Relaxed structures: NaAgGaBO4

In NaAgGaBO4, every Na atom was replaced by Li, K, Cu or Au. Each began in the structure of NaAgGaBO4, and the atoms and the lattice relaxed within its symmetry.

NaAgGaBO4 (I-4), relaxed in r2SCAN (VASP):
{"group": "I-4", "cell": {"a": 4.874, "c": 7.366}, "sites": [["Ag", "2d", 0, 0.5, 0.75], ["B", "2c", 0, 0.5, 0.25], ["Ga", "2b", 0, 0, 0.5], ["Na", "2a", 0, 0, 0], ["O", "8g", 0.1388, 0.2884, 0.3638]]}

LiAgGaBO4 (I-4), relaxed in PBEsol (VASP):
{"group": "I-4", "cell": {"a": 4.681, "c": 7.315}, "sites": [["Ag", "2d", 0, 0.5, 0.75], ["B", "2c", 0, 0.5, 0.25], ["Ga", "2b", 0, 0, 0.5], ["Li", "2a", 0, 0, 0], ["O", "8g", 0.1644, 0.3034, 0.3704]]}

KAgGaBO4 (I-4), unstable to distortion according to a learned potential, relaxed in PBEsol (VASP):
{"group": "I-4", "cell": {"a": 4.987, "c": 7.649}, "sites": [["Ag", "2d", 0, 0.5, 0.75], ["B", "2c", 0, 0.5, 0.25], ["Ga", "2b", 0, 0, 0.5], ["K", "2a", 0, 0, 0], ["O", "8g", 0.1141, 0.2738, 0.3551]]}

CuAgGaBO4 (I-4), relaxed in PBEsol (VASP):
{"group": "I-4", "cell": {"a": 4.733, "c": 7.372}, "sites": [["Ag", "2d", 0, 0.5, 0.75], ["B", "2c", 0, 0.5, 0.25], ["Cu", "2a", 0, 0, 0], ["Ga", "2b", 0, 0, 0.5], ["O", "8g", 0.1564, 0.3007, 0.369]]}

AgAuGaBO4 (I-4), unstable to distortion according to a learned potential, relaxed in PBEsol (VASP):
{"group": "I-4", "cell": {"a": 4.86, "c": 7.624}, "sites": [["Ag", "2d", 0, 0.5, 0.75], ["Au", "2a", 0, 0, 0], ["B", "2c", 0, 0.5, 0.25], ["Ga", "2b", 0, 0, 0.5], ["O", "8g", 0.1297, 0.2843, 0.3606]]}

CuAgGaBO4 (I-4), held on the lattice of NaAgGaBO4, relaxed in r2SCAN (VASP):
{"group": "I-4", "cell": {"a": 4.874, "c": 7.366}, "sites": [["Ag", "2d", 0, 0.5, 0.75], ["B", "2c", 0, 0.5, 0.25], ["Cu", "2a", 0, 0, 0], ["Ga", "2b", 0, 0, 0.5], ["O", "8g", 0.1474, 0.2986, 0.3692]]}

CuAgGaBO4 (I-4), held on the lattice of NaAgGaBO4, relaxed in PBEsol (VASP):
{"group": "I-4", "cell": {"a": 4.837, "c": 7.45}, "sites": [["Ag", "2d", 0, 0.5, 0.75], ["B", "2c", 0, 0.5, 0.25], ["Cu", "2a", 0, 0, 0], ["Ga", "2b", 0, 0, 0.5], ["O", "8g", 0.1517, 0.2998, 0.3687]]}
